Crystal record: YRu2Ga3 (P6/mmm)

YRu2Ga3 was modelled from CaRu2Ga3 (P6/mmm) by replacing Ca by Y.

r2SCAN: meta-GGA DFT (our DFT code), gave the structure
HSE06: hybrid DFT (our DFT code), relaxed for itself

Computing times, on virtual CPUs of a shared AMD EPYC server
Method | k-points | One run
r2SCAN (our DFT code) | 8×8×9 | 41 s on 1 CPU
MS2 (VASP) | 8×8×9 | not given
OFR2 (VASP) | 8×8×9 | not given
HSE06 (our DFT code) | 7×7×7 | 43 s on 4 CPUs
One run is the wall time to compute the 6-atom cell from scratch, at fixed geometry with those k-points, plus any analysis of its bands, orbitals and charges, which differs between methods.

The plasma energy is the unscreened one, from the bands' slopes on the Fermi surface, which was sampled on a fine grid of its own, and not on the k-mesh. It is not the plasmon's energy, which is shifted by transitions between bands. Among metals that have been measured, Drude fits to optical data mostly come within 10% of such values for simple and noble metals. They are up to about 40% lower for transition metals and their compounds, and lower still for strongly correlated ones. The mean over directions is a root mean square. The resistivity is only the part that phonons cause in a perfect, ordered crystal, by the Boltzmann equation with harmonic phonons and no thermal expansion. In tests, half of 74 compounds measured 1.1 to 2 times r2SCAN's value, or 1.2 to 2.1 times PBEsol's, in part from their defects. A quarter measured more, carbides often several times as much, and a few about a third less than was computed. With a mean free path under about 3 nm a real metal's resistivity begins to saturate. That is left out, and may be why PBEsol puts titanium's and vanadium's about 25% high. Vanadium's is 60% high in r2SCAN, which makes its coupling too strong. The mean over directions is the inverse of the mean conductivity, and is near a polycrystal's value. HSE06 tends to make a metal's bands too wide and its moments too large, so a GGA is often nearer to measurement.

{"space_group": "P6/mmm (No. 191)", "abc_angstrom": [5.365, 5.365, 4.082], "angles": [90, 90, 120], "sites": [["Y", "1a", 0, 0, 0], ["Ga", "3g", 0, 0.5, 0.5], ["Ru", "2c", 0.3333, 0.6667, 0]]}

Method | Formation energy (eV/atom) | Volume per atom (Å³) | Resistivity from phonons at 300 K (mean over directions), in μΩ cm | Drude plasma energy (mean over directions), in eV
r2SCAN | −0.483 | 16.96 | 73.4 | 3.87
HSE06 | −0.536 | 16.99 | n/a | n/a

It has no band gap in r2SCAN. It has none in HSE06 either. PBEsol in our DFT code disagrees on the resistivity from phonons at 300 K (mean over directions), giving 52.9 μΩ cm.

At 0 K, r2SCAN finds no imaginary vibration in a supercell of 72 atoms.